Crystal record: Cd6S3SeTe2 (C2/m)

Cd6S3SeTe2 was built from Pb6S3SeTe2 (C2/m; itself made from Pb2STe by substitution) by replacing Pb by Cd.

Structure relaxed by PBEsol in a DFT program. Relaxed separately: the machine-learned potential PET-OMat-S and r2SCAN.

Computing times, on virtual CPUs of a shared Intel Xeon server
Method | k-points | One run
PBEsol | 8×8×8 | 4.3 min on 2 CPUs
r2SCAN | 8×8×8 | 2.7 min on 4 CPUs
HSE06 | 4×4×4 | 4 min on 4 CPUs
PET-OMat-S | n/a | under 1 s on 1 CPU
One run is the wall time to compute the 12-atom cell from scratch, at fixed geometry with those k-points, plus any analysis of its bands, orbitals and charges, which differs between methods.

A machine-learned potential finds that this structure, once disturbed, distorts and gains at least 20 meV per atom. The formation energy's elemental references include the S8 molecule. The density of states is a broadened average over interpolated bands, and can be 20% or more from the value at the Fermi level itself.

data_Cd6S3SeTe2
_symmetry_space_group_name_H-M 'C2/m'
_symmetry_Int_Tables_number 12
_cell_length_a 13.367
_cell_length_b 3.942
_cell_length_c 11.335
_cell_angle_alpha 90
_cell_angle_beta 115.21
_cell_angle_gamma 90
loop_
_atom_site_label
_atom_site_fract_x
_atom_site_fract_y
_atom_site_fract_z
S1 0.1679 0 0.3381
S2 0 0.5 0
Se1 0 0.5 0.5
Te1 0.1667 0 0.8296
Cd1 0.1648 0 0.5724
Cd2 0.1525 0 0.0858
Cd3 0.5173 0 0.2594

Property | Method and value
Formation energy (eV/atom) | PBEsol gives −0.410, PET-OMat-S gives −0.396, r2SCAN gives −0.572
Volume per atom (Å³) | PBEsol gives 22.52, PET-OMat-S gives 24.03, r2SCAN gives 23.33
Bulk modulus (GPa) | PET-OMat-S gives 54
Density of states within 0.4 eV of E_F (states/eV per atom) | PBEsol gives 0.22, r2SCAN gives 0.15

It has no band gap in PBEsol, and the states at the Fermi level are mainly Te p and Cd s.

At 0 K, PET-OMat-S finds it unstable, with imaginary vibration at the zone centre (down to 48i cm⁻¹).